Relaxed structures: Hf2InN

In Hf2InN, every Hf atom was replaced by Ti, Zr or Sn. Each began in the structure of Hf2InN, and the atoms and the lattice relaxed within its symmetry.

Hf2InN (R-3m), relaxed in rev-vdW-DF2 (VASP):
{"group": "R-3m", "cell": {"a": 3.22, "c": 22.268}, "sites": [["Hf", "6c", 0, 0, 0.2229], ["In", "3a", 0, 0, 0], ["N", "3b", 0, 0, 0.5]]}

Hf2InN (R-3m), relaxed in r2SCAN-L (VASP):
{"group": "R-3m", "cell": {"a": 3.224, "c": 22.374}, "sites": [["Hf", "6c", 0, 0, 0.2228], ["In", "3a", 0, 0, 0], ["N", "3b", 0, 0, 0.5]]}

Hf2InN (R-3m), relaxed in HSE12s (our DFT code):
{"group": "R-3m", "cell": {"a": 3.225, "c": 22.37}, "sites": [["Hf", "6c", 0, 0, 0.2226], ["In", "3a", 0, 0, 0], ["N", "3b", 0, 0, 0.5]]}

Ti2InN (R-3m), relaxed in r2SCAN-L (VASP):
{"group": "R-3m", "cell": {"a": 3.074, "c": 21.152}, "sites": [["In", "3a", 0, 0, 0], ["N", "3b", 0, 0, 0.5], ["Ti", "6c", 0, 0, 0.2197]]}

Ti2InN (R-3m), relaxed in HSE12s (our DFT code):
{"group": "R-3m", "cell": {"a": 3.033, "c": 21.174}, "sites": [["In", "3a", 0, 0, 0], ["N", "3b", 0, 0, 0.5], ["Ti", "6c", 0, 0, 0.2195]]}

Ti2InN (R-3m), relaxed in rev-vdW-DF2 (CP2K):
{"group": "R-3m", "cell": {"a": 3.116, "c": 20.784}, "sites": [["In", "3a", 0, 0, 0], ["N", "3b", 0, 0, 0.5], ["Ti", "6c", 0, 0, 0.218]]}

Zr2InN (R-3m), relaxed in r2SCAN-L (VASP):
{"group": "R-3m", "cell": {"a": 3.288, "c": 22.531}, "sites": [["In", "3a", 0, 0, 0], ["N", "3b", 0, 0, 0.5], ["Zr", "6c", 0, 0, 0.2226]]}

Zr2InN (R-3m), relaxed in r2SCAN+SOC (our DFT code):
{"group": "R-3m", "cell": {"a": 3.283, "c": 22.466}, "sites": [["In", "3a", 0, 0, 0], ["N", "3b", 0, 0, 0.5], ["Zr", "6c", 0, 0, 0.2226]]}

Zr2InN (R-3m), relaxed in HSE12s (our DFT code):
{"group": "R-3m", "cell": {"a": 3.265, "c": 22.449}, "sites": [["In", "3a", 0, 0, 0], ["N", "3b", 0, 0, 0.5], ["Zr", "6c", 0, 0, 0.2221]]}

Zr2InN (R-3m), relaxed in rev-vdW-DF2 (CP2K):
{"group": "R-3m", "cell": {"a": 3.292, "c": 22.525}, "sites": [["In", "3a", 0, 0, 0], ["N", "3b", 0, 0, 0.5], ["Zr", "6c", 0, 0, 0.2226]]}

Sn2InN (R-3m), unstable to distortion according to a learned potential, relaxed in PBEsol (our DFT code):
{"group": "R-3m", "cell": {"a": 3.27, "c": 26.278}, "sites": [["In", "3a", 0, 0, 0], ["N", "3b", 0, 0, 0.5], ["Sn", "6c", 0, 0, 0.2231]]}

Sn2InN (R-3m), unstable to distortion according to a learned potential, relaxed in rev-vdW-DF2 (VASP):
{"group": "R-3m", "cell": {"a": 3.305, "c": 26.637}, "sites": [["In", "3a", 0, 0, 0], ["N", "3b", 0, 0, 0.5], ["Sn", "6c", 0, 0, 0.2226]]}

Sn2InN (R-3m), unstable to distortion according to a learned potential, relaxed in r2SCAN+SOC (our DFT code):
{"group": "R-3m", "cell": {"a": 3.278, "c": 26.853}, "sites": [["In", "3a", 0, 0, 0], ["N", "3b", 0, 0, 0.5], ["Sn", "6c", 0, 0, 0.222]]}

Sn2InN (R-3m), unstable to distortion according to a learned potential, relaxed in HSE06 (our DFT code):
{"group": "R-3m", "cell": {"a": 3.281, "c": 26.644}, "sites": [["In", "3a", 0, 0, 0], ["N", "3b", 0, 0, 0.5], ["Sn", "6c", 0, 0, 0.2222]]}

Sn2InN (R-3m), unstable to distortion according to a learned potential, relaxed in HSE12s (our DFT code):
{"group": "R-3m", "cell": {"a": 3.271, "c": 26.636}, "sites": [["In", "3a", 0, 0, 0], ["N", "3b", 0, 0, 0.5], ["Sn", "6c", 0, 0, 0.222]]}

Ti2InN (R-3m), held on the lattice of Hf2InN, relaxed in r2SCAN (our DFT code):
{"group": "R-3m", "cell": {"a": 3.225, "c": 22.327}, "sites": [["In", "3a", 0, 0, 0], ["N", "3b", 0, 0, 0.5], ["Ti", "6c", 0, 0, 0.2134]]}

Ti2InN (R-3m), held on the lattice of Hf2InN, relaxed in PBEsol (our DFT code):
{"group": "R-3m", "cell": {"a": 3.205, "c": 22.168}, "sites": [["In", "3a", 0, 0, 0], ["N", "3b", 0, 0, 0.5], ["Ti", "6c", 0, 0, 0.2134]]}

Ti2InN (R-3m), held on the lattice of Hf2InN, relaxed in r2SCAN+SOC (our DFT code):
{"group": "R-3m", "cell": {"a": 3.222, "c": 22.303}, "sites": [["In", "3a", 0, 0, 0], ["N", "3b", 0, 0, 0.5], ["Ti", "6c", 0, 0, 0.2136]]}

Ti2InN (R-3m), held on the lattice of Hf2InN, relaxed in HSE06 (our DFT code):
{"group": "R-3m", "cell": {"a": 3.224, "c": 22.365}, "sites": [["In", "3a", 0, 0, 0], ["N", "3b", 0, 0, 0.5], ["Ti", "6c", 0, 0, 0.2123]]}

Ti2InN (R-3m), held on the lattice of Hf2InN, relaxed in HSE12s (our DFT code):
{"group": "R-3m", "cell": {"a": 3.225, "c": 22.37}, "sites": [["In", "3a", 0, 0, 0], ["N", "3b", 0, 0, 0.5], ["Ti", "6c", 0, 0, 0.212]]}

Ti2InN (R-3m), held on the lattice of Hf2InN, relaxed in rev-vdW-DF2 (CP2K):
{"group": "R-3m", "cell": {"a": 3.226, "c": 22.334}, "sites": [["In", "3a", 0, 0, 0], ["N", "3b", 0, 0, 0.5], ["Ti", "6c", 0, 0, 0.2136]]}
